Relaxed structures: NaAlGe

Films of NaAlGe with (100) faces were cut to different thicknesses. Each has the bulk's composition, and bare surfaces. The in-plane lattice was held at the bulk's, and all atoms relaxed.

The (100) surface of NaAlGe (P4/nmm), 4.2 Å film, relaxed in PBEsol (Quantum ESPRESSO):
6
Lattice="4.1448 0 0 0 7.3619 0 0 0 15.0757" pbc="T T F"
Na 0 2.774 6.403
Ge 0 5.686 6.637
Al 2.072 7.055 6.724
Al 0 0.307 8.352
Ge 2.072 1.676 8.438
Na 2.072 4.588 8.673

The (100) surface of NaAlGe (P4/nmm), 6.2 Å film, relaxed in PBEsol (Quantum ESPRESSO):
9
Lattice="4.1448 0 0 0 7.3619 0 0 0 17.1514" pbc="T T F"
Ge 0 5.907 6.319
Na 0 2.661 6.426
Al 2.072 7.25 6.589
Ge 2.072 1.628 8.576
Na 2.072 4.7 8.576
Al 0 7.274 8.576
Al 2.072 7.25 10.563
Na 0 2.661 10.726
Ge 0 5.907 10.832

The (100) surface of NaAlGe (P4/nmm), 8.3 Å film, relaxed in PBEsol (Quantum ESPRESSO):
12
Lattice="4.1448 0 0 0 7.3619 0 0 0 19.2272" pbc="T T F"
Na 0 2.646 6.487
Ge 0 5.718 6.499
Al 2.072 7.064 6.66
Ge 2.072 1.568 8.487
Al 0 7.324 8.584
Na 2.072 4.646 8.664
Al 2.072 0.038 10.643
Na 0 2.716 10.563
Ge 0 5.794 10.74
Al 0 0.298 12.567
Ge 2.072 1.644 12.729
Na 2.072 4.716 12.741

The (100) surface of NaAlGe (P4/nmm), 10.4 Å film, relaxed in PBEsol (Quantum ESPRESSO):
15
Lattice="4.1448 0 0 0 7.3619 0 0 0 21.3029" pbc="T T F"
Na 0 2.687 6.414
Ge 0 5.838 6.392
Al 2.072 7.194 6.613
Ge 2.072 1.631 8.52
Al 0 7.34 8.539
Na 2.072 4.694 8.576
Al 2.072 0.048 10.651
Na 0 2.673 10.651
Ge 0 5.836 10.651
Na 2.072 4.694 12.727
Ge 2.072 1.631 12.783
Al 0 7.34 12.764
Al 2.072 7.194 14.69
Na 0 2.687 14.889
Ge 0 5.838 14.911
